Crystal record: Li2Al2Se3S (C2)

This crystal was modelled from CuAlS2 (I-42d) by replacing Cu by Li, then replacing 75% of the S by Se in an ordered pattern.

How was it computed?
HSE06: hybrid DFT (VASP), gave the structure
r2SCAN: meta-GGA DFT (VASP), relaxed for itself
PET-MAD-S 1.6: machine-learned potential, relaxed for itself

Computing times, on virtual CPUs of a shared Intel Xeon server
Method | k-points | One run
HSE06 (VASP) | 3×3×3 | 6 min on 2 CPUs
r2SCAN (VASP) | 7×7×7 | 6.7 min on 2 CPUs
revTPSS (VASP) | 7×7×7 | 9.9 min on 1 CPU
PBEsol0 (VASP) | 4×4×4 | 3.7 min on 16 CPUs
PET-MAD-S 1.6 | n/a | under 1 s on 1 CPU
One run is the wall time to compute the 8-atom cell from scratch, at fixed geometry with those k-points, plus any analysis of its bands, orbitals and charges, which differs between methods. Semilocal runs correct the energies, forces and stresses of HSE06 (VASP) for a coarse k-mesh, and a single run's time leaves them out.

The HSE06 k-mesh is coarse, which can put its gap about 0.05 eV off.

What does the calculation predict?
Property | Method and value
Band gap (eV) | HSE06 gives 4.08, r2SCAN gives 3.59
Volume per atom (Å³) | HSE06 gives 22.22, r2SCAN gives 22.23, PET-MAD-S 1.6 gives 22.34
Bulk modulus (GPa) | PET-MAD-S 1.6 gives 41
Harmonic-mean electron mass (m_e) | HSE06 gives 0.397, r2SCAN gives 0.406

In HSE06 the gap is direct; the valence edge is mainly Se p. Local-orbital PBEsol in the program GPAW disagrees on the harmonic-mean electron mass, giving 0.265 m_e.

What is known of its stability?
At 0 K, PET-MAD-S 1.6 finds no imaginary vibration in a supercell of 64 atoms. Its HSE06 energy of mixing from LiAlS2 and LiAlSe2 in the I-42d structure is +4 meV/atom.

Where are the atoms?
The crystal is monoclinic (C2). Its primitive cell in extended XYZ format, in Å:
8
Lattice="-2.916 2.9091 5.3253 2.8441 -2.9091 5.286 2.916 2.9091 -5.3253" pbc="T T T"
Al 2.898 -0.042 2.658
Al 2.844 2.867 -0.045
Se 1.413 1.295 3.969
Se 4.197 1.43 1.298
Se -1.371 1.43 6.641
S 1.449 1.632 -1.336
Li -0.078 2.966 2.715
Li 0.06 0.057 -0.062